Relaxed structures: WTiO4

Films of WTiO4 with (100) faces were cut to different thicknesses. Each has the bulk's composition, and bare surfaces. Indices refer to the conventional cell of the ordered crystal (Pmn21). On the tetragonal axes of the simpler crystal in which Ti and W aren't told apart, (100) is of the type {001}. The in-plane lattice was held at the bulk's, and all atoms relaxed.

WTiO4 (Pmn21), relaxed in r2SCAN (VASP):
{"group": "Pmn2_1", "cell": {"a": 2.855, "b": 9.553, "c": 4.777}, "sites": [["O", "2a", 0, 0.0207, 0.7688], ["O", "2a", 0, 0.2336, 0.2122], ["O", "2a", 0, 0.5237, 0.8225], ["O", "2a", 0, 0.7227, 0.202], ["Ti", "2a", 0, 0.381, 0.5015], ["W", "2a", 0, 0.8688, 0.4931]]}

WTiO4 (Pmn21), relaxed in PBEsol (VASP):
{"group": "Pmn2_1", "cell": {"a": 2.838, "b": 9.534, "c": 4.771}, "sites": [["O", "2a", 0, 0.0206, 0.7708], ["O", "2a", 0, 0.2339, 0.2113], ["O", "2a", 0, 0.5233, 0.8216], ["O", "2a", 0, 0.7233, 0.2017], ["Ti", "2a", 0, 0.3814, 0.5018], ["W", "2a", 0, 0.8688, 0.4928]]}

The (100) surface of WTiO4 (Pmn21), 4.3 Å film, relaxed in r2SCAN (VASP):
18
Lattice="9.5509 0 0 0 4.7773 0 0 0 15.8372" pbc="T T F"
O 7.444 1.623 5.518
O 4.784 3.566 6.42
O 2.198 0.85 6.535
O 0.189 3.806 6.473
W 8.355 2.574 6.641
Ti 3.528 2.158 6.698
O 4.788 1.221 7.919
O 9.349 1.429 7.919
O 2.462 3.229 7.919
O 7.304 3.718 7.919
Ti 5.431 4.282 7.919
W 1.253 4.741 7.919
Ti 3.528 2.158 9.139
W 8.355 2.574 9.196
O 2.198 0.85 9.302
O 4.784 3.566 9.417
O 0.189 3.806 9.364
O 7.444 1.623 10.319

The (100) surface of WTiO4 (Pmn21), 4.3 Å film, relaxed in PBEsol (VASP):
18
Lattice="9.5339 0 0 0 4.7704 0 0 0 15.8372" pbc="T T F"
O 7.449 1.63 5.505
O 4.794 3.525 6.401
O 2.176 0.87 6.526
O 0.2 3.807 6.47
W 8.348 2.582 6.643
Ti 3.518 2.16 6.702
O 4.717 1.183 7.919
O 9.335 1.434 7.919
O 2.48 3.248 7.919
O 7.279 3.694 7.919
Ti 5.397 4.244 7.919
W 1.253 4.75 7.919
Ti 3.518 2.16 9.136
W 8.348 2.582 9.194
O 2.176 0.87 9.311
O 4.794 3.525 9.436
O 0.2 3.807 9.367
O 7.449 1.63 10.332

The (100) surface of WTiO4 (Pmn21), 5.7 Å film, relaxed in r2SCAN (VASP):
24
Lattice="9.5509 0 0 0 4.7773 0 0 0 17.2558" pbc="T T F"
O 4.826 3.786 6.293
O 2.279 1.031 6.494
O 6.996 1.044 6.465
O 0.131 3.625 6.644
Ti 3.542 2.358 6.769
W 8.241 2.418 6.951
Ti 5.737 0.019 7.465
W 1.28 4.747 7.84
O 2.676 3.349 7.948
O 9.371 1.252 7.961
O 4.596 1.508 7.982
O 7.149 3.528 7.967
O 6.875 0.96 9.308
O 2.402 1.14 9.288
O 0.18 3.641 9.294
O 4.955 3.896 9.273
W 8.27 2.359 9.416
Ti 3.814 2.407 9.791
W 1.31 0.03 10.305
Ti 6.009 4.746 10.487
O 9.42 1.236 10.612
O 2.555 3.432 10.791
O 7.271 3.419 10.762
O 4.725 1.397 10.963

The (100) surface of WTiO4 (Pmn21), 5.7 Å film, relaxed in PBEsol (VASP):
24
Lattice="9.5339 0 0 0 4.7704 0 0 0 17.2558" pbc="T T F"
O 4.832 3.761 6.299
O 2.276 1.028 6.48
O 6.99 1.033 6.492
O 0.105 3.641 6.635
Ti 3.541 2.341 6.776
W 8.218 2.421 6.955
Ti 5.718 0.004 7.474
W 1.27 4.751 7.822
O 2.649 3.35 7.911
O 9.361 1.28 7.974
O 4.585 1.493 8.001
O 7.144 3.52 8.003
O 6.885 0.965 9.345
O 2.39 1.135 9.253
O 0.173 3.665 9.281
O 4.949 3.878 9.255
W 8.264 2.366 9.434
Ti 3.816 2.389 9.781
W 1.316 0.036 10.301
Ti 5.993 4.727 10.479
O 9.429 1.255 10.621
O 2.544 3.418 10.764
O 7.258 3.413 10.776
O 4.702 1.376 10.957

The (100) surface of WTiO4 (Pmn21), 7.1 Å film, relaxed in r2SCAN (VASP):
30
Lattice="9.5509 0 0 0 4.7773 0 0 0 18.6743" pbc="T T F"
O 4.888 3.79 6.428
O 2.265 0.96 6.506
O 7.003 1.096 6.461
O 0.17 3.664 6.55
Ti 3.673 2.413 6.703
W 8.293 2.398 6.803
Ti 5.866 0.047 7.674
W 1.291 4.746 7.708
O 9.385 1.269 7.92
O 2.555 3.278 7.916
O 7.282 3.514 7.949
O 4.597 1.437 7.964
O 2.039 0.741 9.337
O 6.904 1.016 9.337
W 8.296 2.351 9.337
Ti 3.802 2.609 9.337
O 0.274 3.757 9.337
O 5.036 3.96 9.337
O 4.597 1.437 10.711
O 7.282 3.514 10.725
O 9.385 1.269 10.754
O 2.555 3.278 10.759
Ti 5.866 0.047 11.001
W 1.291 4.746 10.966
W 8.293 2.398 11.871
Ti 3.673 2.413 11.971
O 0.17 3.664 12.124
O 2.265 0.96 12.168
O 7.003 1.096 12.214
O 4.888 3.79 12.246

The (100) surface of WTiO4 (Pmn21), 7.1 Å film, relaxed in PBEsol (VASP):
30
Lattice="9.5339 0 0 0 4.7704 0 0 0 18.6743" pbc="T T F"
O 4.877 3.772 6.438
O 2.265 0.97 6.512
O 6.99 1.088 6.456
O 0.174 3.654 6.555
Ti 3.652 2.398 6.724
W 8.272 2.396 6.797
Ti 5.849 0.046 7.654
W 1.279 4.736 7.712
O 9.359 1.267 7.918
O 2.563 3.281 7.944
O 4.589 1.437 7.981
O 7.282 3.51 7.953
O 2.015 0.739 9.337
O 6.904 1.02 9.337
W 8.279 2.344 9.337
Ti 3.822 2.632 9.337
O 0.262 3.744 9.337
O 5.052 3.966 9.337
O 4.589 1.437 10.693
O 2.563 3.281 10.731
O 7.282 3.51 10.721
O 9.359 1.267 10.756
Ti 5.849 0.046 11.021
W 1.279 4.736 10.962
W 8.272 2.396 11.877
Ti 3.652 2.398 11.951
O 0.174 3.654 12.12
O 2.265 0.97 12.162
O 6.99 1.088 12.218
O 4.877 3.772 12.236

The (100) surface of WTiO4 (Pmn21), 8.5 Å film, relaxed in r2SCAN (VASP):
36
Lattice="9.5509 0 0 0 4.7773 0 0 0 20.0929" pbc="T T F"
O 4.853 3.782 6.285
O 2.279 1.007 6.382
O 6.985 1.054 6.467
O 0.171 3.681 6.589
Ti 3.614 2.411 6.655
W 8.283 2.38 6.862
Ti 5.788 4.772 7.535
W 1.33 4.774 7.632
O 9.458 1.29 7.936
O 4.537 1.493 7.892
O 2.645 3.295 7.92
O 7.213 3.503 7.949
O 4.968 3.898 9.249
O 2.159 0.89 9.278
O 6.908 0.971 9.324
W 8.349 2.387 9.293
O 0.286 3.79 9.295
Ti 3.605 2.394 9.546
Ti 5.946 0.005 10.547
O 9.265 1.401 10.798
O 4.583 1.509 10.844
O 7.392 3.279 10.815
O 2.643 3.36 10.769
W 1.202 4.775 10.8
O 2.338 1.114 12.144
O 6.906 0.907 12.173
O 0.093 3.679 12.157
O 5.014 3.882 12.201
W 8.221 2.386 12.461
Ti 3.763 2.383 12.558
W 1.268 4.769 13.231
Ti 5.937 0.023 13.438
O 9.38 1.292 13.504
O 2.565 3.442 13.626
O 7.272 3.396 13.711
O 4.698 1.394 13.808

The (100) surface of WTiO4 (Pmn21), 8.5 Å film, relaxed in PBEsol (VASP):
36
Lattice="9.5339 0 0 0 4.7704 0 0 0 20.0929" pbc="T T F"
O 4.856 3.744 6.282
O 2.278 0.994 6.388
O 6.96 1.051 6.491
O 0.146 3.69 6.608
Ti 3.613 2.379 6.676
W 8.252 2.382 6.86
Ti 5.763 4.738 7.527
W 1.315 0.004 7.649
O 9.436 1.312 7.937
O 4.525 1.469 7.917
O 2.629 3.291 7.887
O 7.195 3.495 7.972
O 2.148 0.899 9.268
W 8.333 2.396 9.306
O 0.277 3.805 9.282
O 4.957 3.893 9.251
O 6.92 0.987 9.359
Ti 3.604 2.403 9.549
Ti 5.93 0.018 10.544
O 2.613 3.372 10.734
W 1.2 0.011 10.787
O 9.257 1.42 10.811
O 4.577 1.508 10.842
O 7.386 3.284 10.825
O 2.339 1.11 12.121
O 6.905 0.906 12.206
O 0.098 3.697 12.156
O 5.009 3.854 12.176
W 8.219 2.389 12.444
Ti 3.771 2.353 12.565
W 1.282 4.768 13.233
Ti 5.921 4.764 13.417
O 9.388 1.305 13.485
O 2.574 3.436 13.602
O 7.255 3.379 13.705
O 4.678 1.359 13.81
